Relaxed structures: InN

Films of InN with (11-20) faces were cut to different thicknesses. Each has the bulk's composition, and bare surfaces. The in-plane lattice was held at the bulk's, and all atoms relaxed.

The (11-20) surface of InN (P63mc), 10.7 Å film, relaxed in PBE:
24
Lattice="5.7882 0 0 0 6.2016 0 0 0 21.9512" pbc="T T F"
N 3.627 1.073 6.458
N 0.733 5.129 6.458
In 5.681 0.837 6.709
In 2.787 5.364 6.709
In 2.929 2.086 8.238
In 0.035 4.116 8.238
N 0.742 2.065 8.281
N 3.636 4.136 8.281
In 0.034 1.028 10.102
N 3.628 1.044 10.068
N 0.734 5.158 10.068
In 2.928 5.174 10.102
In 2.928 2.073 11.849
In 0.034 4.129 11.849
N 0.734 2.057 11.883
N 3.628 4.145 11.883
In 0.035 1.015 13.713
N 3.636 1.036 13.67
N 0.742 5.166 13.67
In 2.929 5.187 13.713
In 2.787 2.263 15.242
In 5.681 3.938 15.242
N 0.733 2.028 15.493
N 3.627 4.173 15.493
